Relaxed structures: Co3Ni2Si10

A uniaxial stress strained Co3Ni2Si10 along [1-100]. Positive strain is tensile. Indices refer to the conventional cell of the ordered crystal (R-3m). On the cubic axes of the simpler crystal in which Co and Ni aren't told apart, [1-100] is of the type <211>. The atoms and the rest of the lattice relaxed, so that the only stress is the imposed one.

Co3Ni2Si10 (R-3m), -1% uniaxial strain along [1-100], relaxed in r2SCAN:
{"group": "C2/m", "cell": {"a": 6.455, "b": 3.779, "c": 15.615, "beta": 97.62}, "sites": [["Co", "2d", 0, 0.5, 0.5], ["Co", "4i", 0.1001, 0, 0.2992], ["Ni", "4i", 0.2002, 0.5, 0.0992], ["Si", "4i", 0.048, 0.5, 0.6476], ["Si", "4i", 0.0527, 0, 0.1544], ["Si", "4i", 0.1489, 0, 0.4496], ["Si", "4i", 0.1505, 0.5, 0.9494], ["Si", "4i", 0.2493, 0, 0.746]]}

Co3Ni2Si10 (R-3m), -1% uniaxial strain along [1-100], relaxed in PBEsol:
{"group": "C2/m", "cell": {"a": 6.455, "b": 3.779, "c": 15.613, "beta": 97.63}, "sites": [["Co", "2d", 0, 0.5, 0.5], ["Co", "4i", 0.1002, 0, 0.2994], ["Ni", "4i", 0.2003, 0.5, 0.0993], ["Si", "4i", 0.048, 0.5, 0.6476], ["Si", "4i", 0.0528, 0, 0.1545], ["Si", "4i", 0.1489, 0, 0.4497], ["Si", "4i", 0.1504, 0.5, 0.9494], ["Si", "4i", 0.2492, 0, 0.7459]]}

Co3Ni2Si10 (R-3m), -2% uniaxial strain along [1-100], relaxed in r2SCAN:
{"group": "C2/m", "cell": {"a": 6.39, "b": 3.793, "c": 15.64, "beta": 97.22}, "sites": [["Co", "2d", 0, 0.5, 0.5], ["Co", "4i", 0.1005, 0, 0.2991], ["Ni", "4i", 0.2006, 0.5, 0.0992], ["Si", "4i", 0.0468, 0.5, 0.6472], ["Si", "4i", 0.0541, 0, 0.1546], ["Si", "4i", 0.1477, 0, 0.4492], ["Si", "4i", 0.1512, 0.5, 0.9497], ["Si", "4i", 0.2499, 0.5, 0.2536]]}

Co3Ni2Si10 (R-3m), -2% uniaxial strain along [1-100], relaxed in PBEsol:
{"group": "C2/m", "cell": {"a": 6.39, "b": 3.794, "c": 15.639, "beta": 97.24}, "sites": [["Co", "2d", 0, 0.5, 0.5], ["Co", "4i", 0.1006, 0, 0.2993], ["Ni", "4i", 0.2008, 0.5, 0.0993], ["Si", "4i", 0.0467, 0.5, 0.6473], ["Si", "4i", 0.0542, 0, 0.1547], ["Si", "4i", 0.1478, 0, 0.4493], ["Si", "4i", 0.1512, 0.5, 0.9497], ["Si", "4i", 0.25, 0.5, 0.2537]]}

Co3Ni2Si10 (R-3m), -3% uniaxial strain along [1-100], relaxed in r2SCAN:
{"group": "C2/m", "cell": {"a": 6.325, "b": 3.807, "c": 15.671, "beta": 96.82}, "sites": [["Co", "2d", 0, 0.5, 0.5], ["Co", "4i", 0.1008, 0, 0.299], ["Ni", "4i", 0.2011, 0.5, 0.0991], ["Si", "4i", 0.0455, 0.5, 0.6469], ["Si", "4i", 0.0554, 0, 0.1549], ["Si", "4i", 0.1466, 0, 0.4487], ["Si", "4i", 0.1521, 0.5, 0.9501], ["Si", "4i", 0.2491, 0.5, 0.2532]]}

Co3Ni2Si10 (R-3m), -3% uniaxial strain along [1-100], relaxed in PBEsol:
{"group": "C2/m", "cell": {"a": 6.325, "b": 3.808, "c": 15.672, "beta": 96.84}, "sites": [["Co", "2d", 0, 0.5, 0.5], ["Co", "4i", 0.1011, 0, 0.2992], ["Ni", "4i", 0.2012, 0.5, 0.0992], ["Si", "4i", 0.0454, 0.5, 0.6469], ["Si", "4i", 0.0556, 0, 0.1549], ["Si", "4i", 0.1466, 0, 0.4488], ["Si", "4i", 0.1521, 0.5, 0.9501], ["Si", "4i", 0.2492, 0.5, 0.2533]]}

Co3Ni2Si10 (R-3m), -3% uniaxial strain along [1-100], other dimensions held, relaxed in r2SCAN:
{"group": "C2/m", "cell": {"a": 6.325, "b": 3.765, "c": 15.584, "beta": 97.78}, "sites": [["Co", "2d", 0, 0.5, 0.5], ["Co", "4i", 0.1004, 0, 0.299], ["Ni", "4i", 0.2004, 0.5, 0.0991], ["Si", "4i", 0.0458, 0.5, 0.6471], ["Si", "4i", 0.0547, 0, 0.1547], ["Si", "4i", 0.1466, 0, 0.4489], ["Si", "4i", 0.1524, 0.5, 0.95], ["Si", "4i", 0.2487, 0.5, 0.2532]]}

Co3Ni2Si10 (R-3m), -3% uniaxial strain along [1-100], other dimensions held, relaxed in PBEsol:
{"group": "C2/m", "cell": {"a": 6.324, "b": 3.764, "c": 15.58, "beta": 97.78}, "sites": [["Co", "2d", 0, 0.5, 0.5], ["Co", "4i", 0.1005, 0, 0.2992], ["Ni", "4i", 0.2005, 0.5, 0.0993], ["Si", "4i", 0.0458, 0.5, 0.6471], ["Si", "4i", 0.0548, 0, 0.1547], ["Si", "4i", 0.1467, 0, 0.449], ["Si", "4i", 0.1524, 0.5, 0.95], ["Si", "4i", 0.2488, 0.5, 0.2533]]}
